Relaxed structures: WAl12

In WAl12, one W atom in 4 was replaced by Ge, Sr or Ir. All runs used one cell of 52 atoms, in which the atoms and the lattice relaxed.

Ge substituting for W in WAl12 (Im-3), 1 in 4, relaxed in r2SCAN:
{"group": "Fm-3", "cell": {"a": 15.102}, "sites": [["Al", "48h", 0, 0.1517, 0.4062], ["Al", "48h", 0, 0.1614, 0.095], ["Al", "96i", 0.0955, 0.1565, 0.251], ["Ge", "4a", 0, 0, 0], ["W", "4b", 0, 0, 0.5], ["W", "8c", 0.25, 0.25, 0.25]]}

Ge substituting for W in WAl12 (Im-3), 1 in 4, relaxed in PBEsol:
{"group": "Fm-3", "cell": {"a": 15.114}, "sites": [["Al", "48h", 0, 0.1522, 0.4068], ["Al", "48h", 0, 0.162, 0.0944], ["Al", "96i", 0.0951, 0.1569, 0.2511], ["Ge", "4a", 0, 0, 0], ["W", "4b", 0, 0, 0.5], ["W", "8c", 0.25, 0.25, 0.25]]}

Ge substituting for W in WAl12 (Im-3), 1 in 4, relaxed in r2SCAN+SOC:
{"group": "Fm-3", "cell": {"a": 15.101}, "sites": [["Al", "48h", 0, 0.1517, 0.4062], ["Al", "48h", 0, 0.1614, 0.095], ["Al", "96i", 0.0955, 0.1565, 0.251], ["Ge", "4a", 0, 0, 0], ["W", "4b", 0, 0, 0.5], ["W", "8c", 0.25, 0.25, 0.25]]}

Ge substituting for W in WAl12 (Im-3), 1 in 4, relaxed in HSE06:
{"group": "Fm-3", "cell": {"a": 15.149}, "sites": [["Al", "48h", 0, 0.1516, 0.4065], ["Al", "48h", 0, 0.163, 0.0948], ["Al", "96i", 0.0953, 0.1568, 0.251], ["Ge", "4a", 0, 0, 0], ["W", "4b", 0, 0, 0.5], ["W", "8c", 0.25, 0.25, 0.25]]}

Sr substituting for W in WAl12 (Im-3), 1 in 4, relaxed in r2SCAN:
{"group": "Fm-3", "cell": {"a": 15.277}, "sites": [["Al", "48h", 0, 0.1504, 0.4067], ["Al", "48h", 0, 0.1712, 0.0985], ["Al", "96i", 0.097, 0.1573, 0.2522], ["Sr", "4a", 0, 0, 0], ["W", "4b", 0, 0, 0.5], ["W", "8c", 0.25, 0.25, 0.25]]}

Sr substituting for W in WAl12 (Im-3), 1 in 4, relaxed in PBEsol:
{"group": "Fm-3", "cell": {"a": 15.266}, "sites": [["Al", "48h", 0, 0.1512, 0.4075], ["Al", "48h", 0, 0.1707, 0.0966], ["Al", "96i", 0.0961, 0.1579, 0.252], ["Sr", "4a", 0, 0, 0], ["W", "4b", 0, 0, 0.5], ["W", "8c", 0.25, 0.25, 0.25]]}

Sr substituting for W in WAl12 (Im-3), 1 in 4, relaxed in r2SCAN+SOC:
{"group": "Fm-3", "cell": {"a": 15.277}, "sites": [["Al", "48h", 0, 0.1504, 0.4067], ["Al", "48h", 0, 0.1711, 0.0985], ["Al", "96i", 0.097, 0.1573, 0.2522], ["Sr", "4a", 0, 0, 0], ["W", "4b", 0, 0, 0.5], ["W", "8c", 0.25, 0.25, 0.25]]}

Sr substituting for W in WAl12 (Im-3), 1 in 4, relaxed in HSE06:
{"group": "Fm-3", "cell": {"a": 15.314}, "sites": [["Al", "48h", 0, 0.1506, 0.4072], ["Al", "48h", 0, 0.1728, 0.0963], ["Al", "96i", 0.0964, 0.1578, 0.2518], ["Sr", "4a", 0, 0, 0], ["W", "4b", 0, 0, 0.5], ["W", "8c", 0.25, 0.25, 0.25]]}

Ir substituting for W in WAl12 (Im-3), 1 in 4, relaxed in r2SCAN:
{"group": "Fm-3", "cell": {"a": 15.041}, "sites": [["Al", "48h", 0, 0.1521, 0.405], ["Al", "48h", 0, 0.1545, 0.0937], ["Al", "96i", 0.096, 0.156, 0.2498], ["Ir", "4a", 0, 0, 0], ["W", "4b", 0, 0, 0.5], ["W", "8c", 0.25, 0.25, 0.25]]}

Ir substituting for W in WAl12 (Im-3), 1 in 4, relaxed in PBEsol:
{"group": "Fm-3", "cell": {"a": 15.043}, "sites": [["Al", "48h", 0, 0.1528, 0.4057], ["Al", "48h", 0, 0.1551, 0.0933], ["Al", "96i", 0.0954, 0.1565, 0.2499], ["Ir", "4a", 0, 0, 0], ["W", "4b", 0, 0, 0.5], ["W", "8c", 0.25, 0.25, 0.25]]}

Ir substituting for W in WAl12 (Im-3), 1 in 4, relaxed in r2SCAN+SOC:
{"group": "Fm-3", "cell": {"a": 15.04}, "sites": [["Al", "48h", 0, 0.1521, 0.405], ["Al", "48h", 0, 0.1545, 0.0937], ["Al", "96i", 0.096, 0.1559, 0.2498], ["Ir", "4a", 0, 0, 0], ["W", "4b", 0, 0, 0.5], ["W", "8c", 0.25, 0.25, 0.25]]}

Ir substituting for W in WAl12 (Im-3), 1 in 4, relaxed in HSE06:
{"group": "Fm-3", "cell": {"a": 15.073}, "sites": [["Al", "48h", 0, 0.1523, 0.4054], ["Al", "48h", 0, 0.1549, 0.0936], ["Al", "96i", 0.0958, 0.1562, 0.2499], ["Ir", "4a", 0, 0, 0], ["W", "4b", 0, 0, 0.5], ["W", "8c", 0.25, 0.25, 0.25]]}
